Relaxed structures: La6Co2Ni

Films of La6Co2Ni were cut with (10-10) or (11-20) faces. Each has the bulk's composition, and bare surfaces. Indices refer to the conventional cell of the ordered crystal (P-31m). On the hexagonal axes of the simpler crystal in which Co and Ni aren't told apart, (10-10) is of the type {11-20} and (11-20) is of the type {10-10}. The in-plane lattice was held at the bulk's, and all atoms relaxed.

La6Co2Ni (P-31m), relaxed in PBEsol (VASP):
{"group": "P-31m", "cell": {"a": 6.882, "c": 6.423}, "sites": [["Co", "2c", "1/3", "2/3", 0], ["La", "6k", 0, 0.3405, 0.2329], ["Ni", "1a", 0, 0, 0]]}

The (10-10) surface of La6Co2Ni (P-31m), 11.9 Å film, relaxed in PBEsol (VASP):
18
Lattice="6.8816 0 0 0 6.4229 0 0 0 23.0189" pbc="T T F"
La 2.033 1.421 6.622
La 4.848 5.001 6.622
Co 0 0 6.805
Ni 3.441 0 8.472
La 5.739 1.552 8.57
La 1.142 4.87 8.57
La 2.244 1.515 10.548
La 4.638 4.908 10.548
Co 0 0 10.582
Co 3.441 0 12.437
La 5.685 1.515 12.471
La 1.197 4.908 12.471
La 2.298 1.552 14.448
La 4.583 4.87 14.448
Ni 0 0 14.547
Co 3.441 0 16.214
La 5.474 1.421 16.397
La 1.408 5.001 16.397

The (11-20) surface of La6Co2Ni (P-31m), 10.3 Å film, relaxed in PBEsol (VASP):
27
Lattice="11.9192 0 0 0 6.4229 0 0 0 22.2257" pbc="T T F"
La 0 4.893 6.739
La 3.842 4.88 6.769
La 8.077 4.88 6.769
Co 1.999 6.219 7.669
Co 9.92 6.219 7.669
Ni 5.96 6.289 7.658
La 0 1.38 8.684
La 3.94 1.391 8.816
La 7.979 1.391 8.816
La 2.008 4.822 9.999
La 9.911 4.822 9.999
La 5.96 4.863 10.004
Ni 0 0 11.113
Co 3.974 0 11.113
Co 7.945 0 11.113
La 2.008 1.601 12.227
La 5.96 1.56 12.222
La 9.911 1.601 12.227
La 3.94 5.032 13.409
La 7.979 5.032 13.409
La 0 5.043 13.542
Ni 5.96 0.134 14.567
Co 1.999 0.204 14.557
Co 9.92 0.204 14.557
La 0 1.53 15.486
La 3.842 1.543 15.457
La 8.077 1.543 15.457
